CdCu3O4 (Cm)

CdCu3O4 was modelled from CdZn3O4 (Cm; itself made from ZnO by substitution) by rearranging the Zn and Cd atoms into a pattern of space group P1, then replacing Zn by Cu.

The geometry is from PBEsol (VASP, 520 eV cutoff) under symmetry constraints. Values from the machine-learned potential PET-OMat-S follow a separate relaxation.

Computing times, on virtual CPUs of a shared server
Method | k-points | One run
PBEsol (VASP) | 6×6×6 | 3.1 min on 8 CPUs
PET-OMat-S | n/a | under 1 s on 1 CPU
One run is the wall time to compute the 16-atom cell from scratch, at fixed geometry with those k-points, plus any analysis of its bands, orbitals and charges, which differs between methods.

The density of states is a broadened average over interpolated bands, and can be 20% or more from the value at the Fermi level itself.

The crystal is monoclinic (Cm). Its primitive cell in extended XYZ format, in Å:
16
Lattice="-3.521 1.5012 -4.9971 -6.0781 -1.6198 -0.2342 0.0061 6.4536 0.1418" pbc="T T T"
O -3.246 3.353 -3.847
O -3.054 6.325 -3.631
O -1.355 1.531 -1.77
O -7.222 3.048 -2.013
O -4.656 1.632 -1.219
O -4.939 4.837 -1.528
O -6.313 1.526 -4.435
O -6.027 4.508 -4.24
Cu -7.726 1.5 -3.08
Cu -7.442 4.747 -2.93
Cu -2.873 1.624 -0.563
Cu -4.373 4.942 -3.447
Cu -5.74 0.033 -1.015
Cu -5.806 3.193 -0.778
Cd -3.004 4.727 -0.56
Cd -4.449 1.592 -3.39

Method | Formation energy (eV/atom) | Volume per atom (Å³) | Bulk modulus (GPa) | Density of states within 0.4 eV of E_F (states/eV per atom)
PBEsol | −0.562 | 12.05 | n/a | 0.86
PET-OMat-S | n/a | 12.74 | 111 | n/a

It has no band gap in PBEsol, and the states at the Fermi level are mainly Cu d and O p.

At 0 K, PET-OMat-S finds no imaginary vibration at the zone centre.